Relaxed structures: GeSi3O8

In GeSi3O8, every Ge atom was replaced by Zr, Sn or Hf. Each began in the structure of GeSi3O8, and the atoms and the lattice relaxed within its symmetry.

SnSi3O8 (Fmm2), held on the lattice of GeSi3O8, relaxed in r2SCAN (VASP):
{"group": "Fmm2", "cell": {"a": 5.317, "b": 12.728, "c": 12.993}, "sites": [["O", "8b", 0.25, 0.25, 0.0213], ["O", "8c", 0, 0.0985, 0.0932], ["O", "8c", 0, 0.1364, 0.8921], ["O", "8d", 0.2392, 0, 0.237], ["Si", "4a", 0, 0, 0.1673], ["Si", "8c", 0, 0.1844, 0.0064], ["Sn", "4a", 0, 0, 0.8327]]}

SnSi3O8 (Fmm2), held on the lattice of GeSi3O8, relaxed in PBEsol (VASP):
{"group": "Fmm2", "cell": {"a": 5.335, "b": 12.781, "c": 13.027}, "sites": [["O", "8b", 0.25, 0.25, 0.0212], ["O", "8c", 0, 0.0985, 0.0935], ["O", "8c", 0, 0.137, 0.891], ["O", "8d", 0.2404, 0, 0.2374], ["Si", "4a", 0, 0, 0.168], ["Si", "8c", 0, 0.1841, 0.0061], ["Sn", "4a", 0, 0, 0.8335]]}
